Relaxed structures: Ta2WGe6

Films of Ta2WGe6 with (001) faces were cut to different thicknesses. Each has the bulk's composition, and bare surfaces. Indices refer to the conventional cell of the ordered crystal (C222). On the hexagonal axes of the simpler crystal in which Ta and W aren't told apart, (001) is of the type {0001}. The in-plane lattice was held at the bulk's, and all atoms relaxed.

The (001) surface of Ta2WGe6 (C222), 6.7 Å film, relaxed in r2SCAN:
9
Lattice="4.9505 0.0047 0 -2.4442 4.2645 0 0 0 17.4898" pbc="T T F"
Ge 0.091 1.29 6.352
Ge 2.416 2.98 6.352
Ta 2.475 0.002 6.646
W 0 0 8.745
Ge 2.554 1.464 8.745
Ge -0.048 2.805 8.745
Ta 1.253 2.135 10.844
Ge 3.792 0.578 11.138
Ge -1.286 3.691 11.138

The (001) surface of Ta2WGe6 (C222), 6.7 Å film, relaxed in PBEsol:
9
Lattice="4.921 0.0014 0 -2.4325 4.244 0 0 0 17.4898" pbc="T T F"
Ge 0.072 1.314 6.372
Ge 2.416 2.932 6.372
Ta 2.461 0.001 6.637
W 0 0 8.745
Ge 2.525 1.447 8.745
Ge -0.036 2.798 8.745
Ta 1.244 2.123 10.853
Ge 3.751 0.603 11.118
Ge -1.262 3.642 11.118

The (001) surface of Ta2WGe6 (C222), 13.4 Å film, relaxed in r2SCAN:
18
Lattice="4.9505 0.0047 0 -2.4442 4.2645 0 0 0 24.1887" pbc="T T F"
Ge 0.03 1.261 6.297
Ge 2.476 3.008 6.297
Ta 2.475 0.002 6.65
Ge 2.506 1.508 8.687
Ge 0 2.761 8.687
W 0 0 8.803
Ge 3.704 0.754 10.945
Ge -1.198 3.515 10.945
Ta 1.253 2.135 10.992
Ta 2.475 0.002 13.197
Ge -0.017 1.455 13.244
Ge 2.523 2.815 13.244
W 0 0 15.385
Ge 2.568 1.4 15.501
Ge -0.062 2.869 15.501
Ta 1.253 2.135 17.539
Ge 3.847 0.616 17.892
Ge -1.341 3.653 17.892

The (001) surface of Ta2WGe6 (C222), 13.4 Å film, relaxed in PBEsol:
18
Lattice="4.921 0.0014 0 -2.4325 4.244 0 0 0 24.1887" pbc="T T F"
Ge 0.027 1.29 6.325
Ge 2.461 2.955 6.325
Ta 2.461 0.001 6.646
Ge 2.487 1.489 8.696
Ge 0.002 2.756 8.696
W 0 0 8.803
Ge 3.682 0.741 10.949
Ge -1.193 3.504 10.949
Ta 1.244 2.123 10.992
Ta 2.461 0.001 13.197
Ge -0.012 1.443 13.24
Ge 2.501 2.802 13.24
W 0 0 15.385
Ge 2.542 1.393 15.493
Ge -0.053 2.852 15.493
Ta 1.244 2.123 17.542
Ge 3.794 0.63 17.863
Ge -1.306 3.616 17.863

The (001) surface of Ta2WGe6 (C222), 20.1 Å film, relaxed in r2SCAN:
27
Lattice="4.9505 0.0047 0 -2.4442 4.2645 0 0 0 30.8877" pbc="T T F"
Ge 0.034 1.258 6.287
Ge 2.473 3.011 6.287
Ta 2.475 0.002 6.646
Ge 2.501 1.512 8.679
Ge 0.005 2.757 8.679
W 0 0 8.807
Ge 3.692 0.753 10.928
Ge -1.185 3.516 10.928
Ta 1.253 2.135 10.996
Ta 2.475 0.002 13.198
Ge -0.035 1.418 13.212
Ge 2.541 2.851 13.212
W 0 0 15.444
Ge 2.495 1.43 15.444
Ge 0.012 2.839 15.444
Ge 3.744 0.751 17.676
Ta 1.253 2.135 17.689
Ge -1.238 3.518 17.676
Ta 2.475 0.002 19.891
Ge -0.01 1.464 19.959
Ge 2.516 2.805 19.959
W 0 0 22.081
Ge 2.569 1.394 22.209
Ge -0.063 2.875 22.209
Ta 1.253 2.135 24.241
Ge 3.848 0.612 24.6
Ge -1.342 3.658 24.6

The (001) surface of Ta2WGe6 (C222), 20.1 Å film, relaxed in PBEsol:
27
Lattice="4.921 0.0014 0 -2.4325 4.244 0 0 0 30.8877" pbc="T T F"
Ge 0.028 1.287 6.322
Ge 2.46 2.959 6.322
Ta 2.461 0.001 6.647
Ge 2.482 1.492 8.692
Ge 0.006 2.753 8.692
W 0 0 8.812
Ge 3.671 0.74 10.938
Ge -1.182 3.505 10.938
Ta 1.244 2.123 11
Ta 2.461 0.001 13.203
Ge -0.028 1.41 13.215
Ge 2.517 2.835 13.215
W 0 0 15.444
Ge 2.478 1.42 15.444
Ge 0.01 2.825 15.444
Ge 3.719 0.739 17.672
Ta 1.244 2.123 17.685
Ge -1.23 3.507 17.672
Ta 2.461 0.001 19.887
Ge -0.006 1.452 19.949
Ge 2.494 2.793 19.949
W 0 0 22.076
Ge 2.543 1.388 22.196
Ge -0.054 2.858 22.196
Ta 1.244 2.123 24.24
Ge 3.796 0.628 24.566
Ge -1.308 3.618 24.566
